Computed properties of Ga4Al4N7As (Pm)

The starting structure is that of GaN (F-43m), with 1/8 of the N replaced by As and 1/2 of the Ga replaced by Al in one ordered arrangement.

How was it computed?
VASP relaxed the cell in PBE, with PBE PAW potentials (N, Al, Ga_d, As), a 520 eV cutoff, Gaussian smearing of 0.1 eV. A copy was also relaxed with the machine-learned potential PET-OMat-S.

Computing times, on virtual CPUs of a shared server
Method | k-points | One run
PBE (VASP) | 6×10×3 | 4.5 min on 4 CPUs
r2SCAN (VASP) | 6×10×3 | 3.1 min on 16 CPUs
PET-OMat-S | n/a | under 1 s on 1 CPU
One run is the wall time to compute the 16-atom cell from scratch, at fixed geometry with those k-points, plus any analysis of its bands, orbitals and charges, which differs between methods.

The density of states is a broadened average over interpolated bands, and can be 20% or more from the value at the Fermi level itself. The k-mesh alone can make changes of about 3% in the density of states, so its trend here is hardly resolved.

What does the calculation predict?
Property | PBE | PET-OMat-S
Formation energy (eV/atom) | −0.647 | −0.707
Volume per atom (Å³) | 12.47 | 12.41
Bulk modulus (GPa) | n/a | 150
Density of states within 0.4 eV of E_F (states/eV per atom) | 0.05 | n/a

It has no band gap in PBE.

What is known of its stability?
At 0 K, PET-OMat-S finds no imaginary vibration in a supercell of 32 atoms.

Where are the atoms?
The crystal is monoclinic (Pm). Its primitive cell in POSCAR format:
Ga4Al4N7As
1.0
5.689 0 0.0116
0 3.2448 0
-1.8745 0 10.805
N Al Ga As
7 4 4 1
Direct
0.812 0.5 0.9384
0.5648 0 0.7004
0.0531 0 0.1768
0.3108 0 0.9318
0.0673 0.5 0.6983
0.8032 0 0.4358
0.5666 0.5 0.1836
0.5566 0 0.5283
0.2388 0.5 0.2146
0.2506 0 0.7523
0.7473 0 0.2487
0.9965 0 0.994
0.7542 0.5 0.7593
0.5015 0.5 0.9967
0.9681 0.5 0.5116
0.3086 0.5 0.4296